Relaxed structures: TaMo2Si2C5

One point defect at a time was put into TaMo2Si2C5: C vacancy (site 2 of 5); C vacancy (site 4 of 5); Li interstitial. The perfect cell has 40 atoms. Its lattice was held, and the atoms relaxed.

A neutral C vacancy (site 2 of 5) in TaMo2Si2C5 (P3m1), 40-atom cell, relaxed in r2SCAN (VASP):
{"group": "P3m1", "cell": {"a": 6.32, "c": 13.986}, "sites": [["C", "1a", 0, 0, 0.5538], ["C", "1a", 0, 0, 0.9424], ["C", "1c", "2/3", "1/3", 0.1668], ["C", "1c", "2/3", "1/3", 0.7297], ["C", "3d", 0.1633, 0.3266, 0.1669], ["C", "3d", 0.1694, 0.3389, 0.7315], ["C", "3d", 0.3429, 0.1715, 0.3462], ["C", "3d", 0.5001, 0.0001, 0.5527], ["C", "3d", 0.5009, 0.0019, 0.9449], ["Mo", "1a", 0, 0, 0.4001], ["Mo", "1a", 0, 0, 0.8017], ["Mo", "3d", 0.038, 0.519, 0.4064], ["Mo", "3d", 0.5019, 0.0038, 0.8027], ["Si", "1b", "1/3", "2/3", 0.1715], ["Si", "1c", "2/3", "1/3", 0.5937], ["Si", "3d", 0.1663, 0.3326, 0.595], ["Si", "3d", 0.3347, 0.1674, 0.2075], ["Ta", "1c", "2/3", "1/3", 0.0103], ["Ta", "3d", 0.1669, 0.3337, 0.0092]]}

A neutral C vacancy (site 2 of 5) in TaMo2Si2C5 (P3m1), 40-atom cell, relaxed in PBEsol (VASP):
{"group": "P3m1", "cell": {"a": 6.277, "c": 13.988}, "sites": [["C", "1a", 0, 0, 0.5518], ["C", "1a", 0, 0, 0.9423], ["C", "1c", "2/3", "1/3", 0.1664], ["C", "1c", "2/3", "1/3", 0.7299], ["C", "3d", 0.1633, 0.3266, 0.1667], ["C", "3d", 0.1684, 0.3368, 0.731], ["C", "3d", 0.3454, 0.1727, 0.3468], ["C", "3d", 0.5001, 0.0002, 0.5515], ["C", "3d", 0.5007, 0.0014, 0.9443], ["Mo", "1a", 0, 0, 0.4005], ["Mo", "1a", 0, 0, 0.8019], ["Mo", "3d", 0.037, 0.5185, 0.4059], ["Mo", "3d", 0.5011, 0.0022, 0.8033], ["Si", "1b", "1/3", "2/3", 0.1769], ["Si", "1c", "2/3", "1/3", 0.5934], ["Si", "3d", 0.1664, 0.3327, 0.5944], ["Si", "3d", 0.3349, 0.1674, 0.2076], ["Ta", "1c", "2/3", "1/3", 0.0111], ["Ta", "3d", 0.1667, 0.3334, 0.0103]]}

A neutral C vacancy (site 4 of 5) in TaMo2Si2C5 (P3m1), 40-atom cell, relaxed in r2SCAN (VASP):
{"group": "P3m1", "cell": {"a": 6.32, "c": 13.986}, "sites": [["C", "1a", 0, 0, 0.1644], ["C", "1a", 0, 0, 0.7353], ["C", "1b", "1/3", "2/3", 0.9435], ["C", "1c", "2/3", "1/3", 0.3437], ["C", "3d", 0.0012, 0.5006, 0.1651], ["C", "3d", 0.0117, 0.5058, 0.7248], ["C", "3d", 0.162, 0.324, 0.3457], ["C", "3d", 0.3277, 0.1639, 0.557], ["C", "3d", 0.3341, 0.1671, 0.943], ["Mo", "1b", "1/3", "2/3", 0.4356], ["Mo", "1b", "1/3", "2/3", 0.7964], ["Mo", "3d", 0.3366, 0.1683, 0.407], ["Mo", "3d", 0.344, 0.172, 0.7995], ["Si", "1a", 0, 0, 0.5999], ["Si", "1c", "2/3", "1/3", 0.2018], ["Si", "3d", 0.0081, 0.5041, 0.5836], ["Si", "3d", 0.1664, 0.3328, 0.2066], ["Ta", "1a", 0, 0, 0.0064], ["Ta", "3d", 0.5, 0, 0.0076]]}

A neutral C vacancy (site 4 of 5) in TaMo2Si2C5 (P3m1), 40-atom cell, relaxed in PBEsol (VASP):
{"group": "P3m1", "cell": {"a": 6.277, "c": 13.988}, "sites": [["C", "1a", 0, 0, 0.9433], ["C", "1b", "1/3", "2/3", 0.3447], ["C", "1c", "2/3", "1/3", 0.1646], ["C", "1c", "2/3", "1/3", 0.734], ["C", "3d", 0.0006, 0.5003, 0.9427], ["C", "3d", 0.1618, 0.3235, 0.7249], ["C", "3d", 0.1661, 0.3322, 0.1649], ["C", "3d", 0.3304, 0.1652, 0.3456], ["C", "3d", 0.5024, 0.0049, 0.555], ["Mo", "1a", 0, 0, 0.4322], ["Mo", "1a", 0, 0, 0.7987], ["Mo", "3d", 0.0082, 0.5041, 0.8003], ["Mo", "3d", 0.5002, 0.0005, 0.4068], ["Si", "1b", "1/3", "2/3", 0.2019], ["Si", "1c", "2/3", "1/3", 0.5985], ["Si", "3d", 0.1623, 0.3246, 0.5851], ["Si", "3d", 0.3335, 0.1667, 0.2063], ["Ta", "1c", "2/3", "1/3", 0.0076], ["Ta", "3d", 0.1668, 0.3336, 0.0085]]}

A neutral Li interstitial in TaMo2Si2C5 (P3m1), 40-atom cell, relaxed in r2SCAN (VASP):
41
Lattice="6.3197 0 0 -3.1598 5.473 0 0 0 13.9857" pbc="T T T"
Ta 0.021 1.807 0.021
Ta -1.559 4.549 0.016
Ta 1.605 4.551 0.021
Ta 3.185 1.81 0.063
Si 0.024 3.635 2.115
C 0.011 1.787 2.228
C 3.182 1.812 2.246
C -1.606 4.576 2.198
C 1.618 4.57 2.228
Si 1.592 0.945 2.763
Si 4.762 0.9 2.787
Si 3.138 3.622 2.763
Li -1.337 4.42 4.094
C 1.619 0.828 4.723
C 4.866 0.839 4.683
C 3.252 3.657 4.723
C -0.021 3.661 5.312
Mo 1.683 2.677 5.671
Mo -3.137 5.46 5.659
Mo 3.283 0.131 5.751
Mo 4.687 2.564 5.751
C -1.533 2.708 7.819
C 1.623 2.712 7.773
C -3.109 5.444 7.797
C 0.048 5.447 7.819
Si 0.054 1.789 8.338
Si 3.192 1.806 8.341
Si 1.637 4.532 8.338
Si -1.537 4.536 8.357
C 0.047 1.83 10.225
C 3.182 1.812 10.225
C -1.526 4.53 10.235
C 1.599 4.517 10.225
Mo -1.554 2.707 11.186
Mo 1.612 2.718 11.194
Mo -3.133 5.458 11.152
Mo 0.038 5.466 11.186
C 3.182 0.006 13.142
C 4.746 2.714 13.142
C -3.138 5.46 13.087
C 1.621 2.713 13.161

A neutral Li interstitial in TaMo2Si2C5 (P3m1), 40-atom cell, relaxed in PBEsol (VASP):
41
Lattice="6.2767 0 0 -3.1384 5.4358 0 0 0 13.9881" pbc="T T T"
Ta 0.011 1.801 0.033
Ta -1.555 4.522 0.026
Ta 1.585 4.526 0.033
Ta 3.161 1.799 0.086
Si 0.012 3.617 2.115
C 0 1.779 2.229
C 3.152 1.804 2.25
C 1.597 4.546 2.229
C -1.609 4.553 2.199
Si 1.572 0.944 2.766
Si 4.72 0.899 2.791
Si 3.107 3.602 2.766
Li -1.324 4.388 4.09
C 1.609 0.821 4.727
C 4.837 0.831 4.689
C 3.232 3.632 4.727
C -0.004 3.626 5.297
Mo 1.685 2.651 5.678
Mo -3.107 5.418 5.673
Mo 3.261 0.125 5.753
Mo 4.66 2.549 5.753
C -1.514 2.686 7.806
C 1.619 2.689 7.758
C -3.081 5.403 7.779
C 0.055 5.404 7.806
Si 0.061 1.771 8.332
Si 3.179 1.789 8.343
Si -1.522 4.502 8.349
Si 1.635 4.497 8.332
C 0.051 1.804 10.219
C 3.164 1.797 10.227
C -1.523 4.503 10.229
C 1.602 4.489 10.219
Mo -1.534 2.693 11.194
Mo 1.597 2.702 11.21
Mo -3.11 5.419 11.169
Mo 0.039 5.417 11.194
C 3.152 0.015 13.134
C 4.701 2.699 13.134
C -3.124 5.428 13.096
C 1.61 2.694 13.161
